Relaxed structures from a DFT study of Na on B's site in BN (F-43m)

They can include metastable forms, forms that only their symmetry keeps from distorting, and reference structures, such as a clean host or a free molecule. Many lattices were held, and may come from another functional.

A supercell with the defect (31 B, 32 N and 1 Na atoms, charge -2), relaxed in r2SCAN:
64
Lattice="0 7.2267 0 -7.2267 0 0 0 0 7.2267" pbc="T T T"
B -5.406 1.821 0.047
B -1.819 5.408 0.047
N -2.711 0.898 0.9
N -4.486 2.74 0.905
N -0.9 2.709 0.9
N -6.328 4.516 0.9
N -2.742 4.484 0.905
N -4.518 6.326 0.9
N -6.144 1.082 1.084
N -1.084 6.142 1.084
B -5.406 0.049 1.819
B -7.178 1.821 1.819
B -3.604 1.807 1.805
B -5.419 3.623 1.805
B -1.805 3.606 1.805
B -3.621 5.421 1.805
B -0.047 5.408 1.819
B -1.819 7.18 1.819
N -4.486 0.903 2.742
N -0.9 0.898 2.711
N -6.323 2.74 2.742
N -2.71 2.708 2.71
N -4.519 4.517 2.71
N -0.905 4.484 2.742
N -6.328 6.326 2.711
N -2.742 6.321 2.742
B -7.226 0.001 3.612
B -3.612 0.001 3.612
B -5.419 1.807 3.621
B -1.805 1.807 3.604
B -7.226 3.614 3.612
B -3.612 3.614 3.612
B -5.419 5.421 3.604
B -1.805 5.421 3.621
N -6.328 0.898 4.518
N -2.742 0.903 4.486
N -4.519 2.708 4.519
N -0.905 2.74 4.486
N -6.323 4.484 4.486
N -2.71 4.517 4.519
N -4.486 6.321 4.486
N -0.9 6.326 4.518
B -1.819 0.049 5.406
B -3.621 1.807 5.419
B -0.047 1.821 5.406
B -5.419 3.606 5.419
B -1.805 3.623 5.419
B -7.178 5.408 5.406
B -3.604 5.421 5.419
B -5.406 7.18 5.406
N -1.084 1.082 6.144
N -6.144 6.142 6.144
N -4.518 0.898 6.328
N -6.328 2.709 6.328
N -2.742 2.74 6.323
N -4.486 4.484 6.323
N -0.9 4.516 6.328
N -2.711 6.326 6.328
B -3.612 0.001 7.226
Na 0 0.001 7.226
B -1.819 1.821 7.178
B -7.226 3.614 7.226
B -3.612 3.614 7.226
B -5.406 5.408 7.178

A supercell with the defect (107 B, 108 N and 1 Na atoms, charge -2), relaxed in r2SCAN:
216
Lattice="0 10.84 0 -10.84 0 0 0 0 10.84" pbc="T T T"
B -7.235 0 0
B -3.605 0 0
Na 0 0 -0.001
B -5.42 1.807 0
B -7.212 3.628 0.007
B 0 3.605 0
B -9.033 5.42 0
B -5.42 5.42 0
B -1.807 5.42 0
B -3.628 7.212 0.007
B 0 7.235 0
B -5.42 9.033 0
B -1.823 9.017 0.05
B -9.017 1.823 0.05
N -6.32 0.907 0.907
N -2.714 0.899 0.899
N -4.52 2.714 0.905
N -0.899 2.714 0.899
N -8.082 2.758 0.911
N -9.933 4.521 0.907
N -6.313 4.527 0.906
N -2.714 4.519 0.905
N -8.126 6.32 0.905
N -4.528 6.312 0.906
N -0.907 6.319 0.907
N -9.942 8.126 0.899
N -6.321 8.126 0.905
N -2.758 8.082 0.911
N -8.126 9.941 0.899
N -4.521 9.933 0.907
N -9.749 1.091 1.092
N -1.092 9.748 1.092
B -9.017 0.05 1.823
B -5.42 0 1.807
B -10.79 1.823 1.823
B -7.214 1.818 1.818
B -3.605 1.799 1.799
B -9.022 3.626 1.818
B -5.416 3.615 1.808
B -1.799 3.605 1.799
B -7.225 5.424 1.808
B -3.615 5.416 1.808
B 0 5.42 1.807
B -9.041 7.235 1.799
B -5.424 7.225 1.808
B -1.818 7.214 1.818
B -7.235 9.041 1.799
B -3.626 9.022 1.818
B -0.05 9.017 1.823
B -1.823 10.79 1.823
N -4.52 0.904 2.714
N -0.899 0.899 2.714
N -6.312 2.719 2.719
N -2.708 2.708 2.708
N -8.121 4.528 2.719
N -4.516 4.516 2.713
N -0.905 4.519 2.714
N -9.936 6.321 2.714
N -6.324 6.324 2.713
N -2.719 6.312 2.719
N -8.132 8.132 2.708
N -4.528 8.121 2.719
N -9.942 9.941 2.714
N -6.321 9.936 2.714
N -8.082 0.911 2.758
N -9.929 2.758 2.758
N -0.911 8.082 2.758
N -2.758 9.929 2.758
B -7.212 0.007 3.628
B 0 0 3.605
B -9.022 1.818 3.626
B -5.416 1.808 3.615
B -1.799 1.799 3.605
B -10.833 3.628 3.628
B -7.223 3.618 3.617
B -3.61 3.61 3.61
B -9.032 5.424 3.615
B -5.42 5.42 3.614
B -1.808 5.416 3.615
B -7.23 7.23 3.61
B -3.617 7.223 3.617
B -0.007 7.212 3.628
B -9.041 9.041 3.605
B -5.424 9.032 3.615
B -1.818 9.022 3.626
B -3.628 10.833 3.628
N -9.933 0.907 4.521
N -6.313 0.906 4.528
N -2.714 0.904 4.52
N -8.121 2.719 4.528
N -4.516 2.713 4.516
N -0.905 2.714 4.52
N -9.934 4.527 4.528
N -6.321 4.519 4.519
N -2.713 4.516 4.516
N -8.127 6.324 4.516
N -4.519 6.321 4.519
N -0.906 6.312 4.528
N -9.936 8.126 4.52
N -6.324 8.127 4.516
N -2.719 8.121 4.528
N -8.126 9.935 4.52
N -4.528 9.934 4.528
N -0.907 9.933 4.521
B -9.033 0 5.42
B -5.42 0 5.42
B -1.807 0 5.42
B -7.225 1.808 5.424
B -3.615 1.808 5.416
B 0 1.807 5.42
B -9.032 3.615 5.424
B -5.42 3.614 5.42
B -1.808 3.615 5.416
B -7.226 5.42 5.42
B -3.614 5.42 5.42
B 0 5.42 5.42
B -9.032 7.225 5.416
B -5.42 7.226 5.42
B -1.808 7.225 5.424
B -7.225 9.032 5.416
B -3.615 9.032 5.424
B 0 9.033 5.42
N -8.126 0.904 6.321
N -4.528 0.906 6.313
N -0.907 0.907 6.32
N -9.936 2.714 6.321
N -6.324 2.713 6.324
N -2.719 2.719 6.312
N -8.127 4.516 6.324
N -4.519 4.519 6.321
N -0.906 4.527 6.313
N -9.934 6.312 6.313
N -6.321 6.321 6.321
N -2.713 6.324 6.324
N -8.121 8.121 6.312
N -4.516 8.127 6.324
N -0.905 8.126 6.321
N -9.933 9.933 6.32
N -6.313 9.934 6.313
N -2.714 9.936 6.321
B -3.628 0.007 7.212
B 0 0 7.235
B -9.041 1.799 7.235
B -5.424 1.808 7.225
B -1.818 1.818 7.214
B -7.23 3.61 7.23
B -3.617 3.618 7.223
B -0.007 3.628 7.212
B -9.032 5.416 7.225
B -5.42 5.42 7.226
B -1.808 5.424 7.225
B -10.833 7.212 7.212
B -7.222 7.223 7.223
B -3.61 7.23 7.23
B -9.022 9.022 7.214
B -5.416 9.032 7.225
B -1.799 9.041 7.235
B -7.212 10.833 7.212
N -9.942 0.898 8.126
N -6.321 0.904 8.126
N -2.758 0.911 8.082
N -8.132 2.708 8.132
N -4.528 2.719 8.121
N -0.911 2.758 8.082
N -9.936 4.519 8.126
N -6.324 4.516 8.127
N -2.719 4.528 8.121
N -8.121 6.312 8.121
N -4.516 6.324 8.127
N -0.905 6.32 8.126
N -9.929 8.082 8.082
N -6.312 8.121 8.121
N -2.708 8.132 8.132
N -8.082 9.929 8.082
N -4.52 9.935 8.126
N -0.899 9.941 8.126
B -5.42 0 9.033
B -1.823 0.05 9.017
B -7.235 1.799 9.041
B -3.626 1.818 9.022
B -0.05 1.823 9.017
B -9.041 3.605 9.041
B -5.424 3.615 9.032
B -1.818 3.626 9.022
B -7.225 5.416 9.032
B -3.615 5.424 9.032
B 0 5.42 9.033
B -9.022 7.214 9.022
B -5.416 7.225 9.032
B -1.799 7.235 9.041
B -10.79 9.017 9.016
B -7.214 9.022 9.022
B -3.605 9.041 9.041
B -9.017 10.79 9.017
N -1.092 1.092 9.749
N -9.748 9.748 9.748
N -8.126 0.898 9.942
N -4.521 0.907 9.933
N -9.942 2.714 9.942
N -6.321 2.714 9.936
N -2.758 2.758 9.929
N -8.126 4.519 9.936
N -4.528 4.527 9.934
N -0.907 4.521 9.933
N -9.933 6.319 9.933
N -6.313 6.312 9.934
N -2.714 6.321 9.936
N -8.082 8.082 9.929
N -4.52 8.126 9.936
N -0.899 8.126 9.942
N -6.32 9.933 9.933
N -2.714 9.941 9.942
B -1.823 1.824 10.79
B -3.628 3.628 10.833
B -7.212 7.212 10.833
B -9.016 9.017 10.79

A supercell with the defect (31 B, 32 N and 1 Na atoms, charge -2), relaxed in HSE06 with r2SCAN's correction to the forces for the k-mesh:
64
Lattice="0 7.1949 0 -7.1949 0 0 0 0 7.1949" pbc="T T T"
B -5.38 1.815 0.044
B -1.813 5.381 0.045
N -2.699 0.895 0.897
N -4.466 2.729 0.901
N -0.897 2.697 0.897
N -6.3 4.496 0.897
N -2.731 4.464 0.901
N -4.498 6.298 0.897
N -6.115 1.08 1.082
N -1.082 6.113 1.082
B -5.38 0.047 1.813
B -7.148 1.815 1.813
B -3.589 1.799 1.798
B -5.395 3.606 1.798
B -1.798 3.59 1.798
B -3.604 5.397 1.798
B -0.045 5.381 1.813
B -1.813 7.15 1.813
N -4.466 0.899 2.73
N -0.897 0.895 2.699
N -6.295 2.729 2.73
N -2.698 2.696 2.698
N -4.499 4.497 2.698
N -0.901 4.464 2.731
N -6.3 6.298 2.699
N -2.731 6.293 2.731
B -7.194 0.001 3.597
B -3.597 0.001 3.596
B -5.395 1.8 3.604
B -1.798 1.8 3.589
B -7.194 3.598 3.597
B -3.596 3.598 3.596
B -5.395 5.397 3.589
B -1.798 5.397 3.604
N -6.3 0.895 4.498
N -2.73 0.899 4.466
N -4.499 2.696 4.499
N -0.901 2.729 4.466
N -6.295 4.464 4.466
N -2.698 4.497 4.499
N -4.466 6.294 4.466
N -0.897 6.298 4.498
B -1.813 0.047 5.38
B -3.604 1.8 5.395
B -0.045 1.815 5.38
B -5.395 3.591 5.395
B -1.798 3.606 5.395
B -7.148 5.382 5.38
B -3.589 5.397 5.395
B -5.38 7.15 5.38
N -1.082 1.08 6.115
N -6.114 6.113 6.114
N -4.498 0.895 6.3
N -6.3 2.697 6.3
N -2.73 2.729 6.295
N -4.466 4.464 6.295
N -0.897 4.496 6.3
N -2.699 6.298 6.3
B -1.813 1.815 7.148
B -5.38 5.382 7.148
Na -7.194 0.001 7.194
B -3.597 0.001 7.194
B -7.194 3.598 7.194
B -3.597 3.598 7.194

A supercell with the defect (31 B, 32 N and 1 Na atoms, charge -2), relaxed in PBEsol with r2SCAN's correction to the forces for the k-mesh:
64
Lattice="0 7.2134 0 -7.2134 0 0 0 0 7.2134" pbc="T T T"
B -5.394 1.819 0.043
B -1.817 5.397 0.043
N -2.706 0.897 0.899
N -4.478 2.735 0.904
N -0.899 2.704 0.899
N -6.316 4.508 0.899
N -2.737 4.476 0.904
N -4.51 6.314 0.899
N -6.131 1.083 1.084
N -1.084 6.129 1.084
B -5.394 0.045 1.817
B -7.168 1.819 1.817
B -3.598 1.804 1.802
B -5.409 3.615 1.802
B -1.802 3.6 1.802
B -3.613 5.411 1.802
B -0.043 5.396 1.817
B -1.817 7.17 1.817
N -4.478 0.901 2.737
N -0.899 0.897 2.706
N -6.312 2.735 2.737
N -2.705 2.703 2.705
N -4.51 4.508 2.705
N -0.904 4.476 2.737
N -6.316 6.314 2.706
N -2.737 6.31 2.737
B -7.212 0.001 3.606
B -3.606 0.001 3.606
B -5.409 1.804 3.613
B -1.802 1.804 3.598
B -7.212 3.608 3.606
B -3.606 3.608 3.606
B -5.409 5.411 3.598
B -1.802 5.411 3.613
N -6.316 0.897 4.51
N -2.737 0.901 4.478
N -4.51 2.703 4.51
N -0.904 2.735 4.478
N -6.312 4.476 4.478
N -2.705 4.508 4.51
N -4.478 6.31 4.478
N -0.899 6.314 4.51
B -1.817 0.045 5.394
B -3.613 1.804 5.409
B -0.043 1.819 5.394
B -5.409 3.6 5.409
B -1.802 3.615 5.409
B -7.168 5.396 5.394
B -3.598 5.411 5.409
B -5.394 7.17 5.394
N -1.084 1.082 6.131
N -6.131 6.129 6.131
N -4.51 0.897 6.316
N -6.316 2.704 6.316
N -2.737 2.735 6.312
N -4.478 4.476 6.312
N -0.899 4.508 6.316
N -2.706 6.314 6.316
Na -7.212 0.001 7.212
B -3.606 0.001 7.212
B -1.817 1.819 7.168
B -7.212 3.608 7.212
B -3.606 3.608 7.212
B -5.394 5.396 7.168
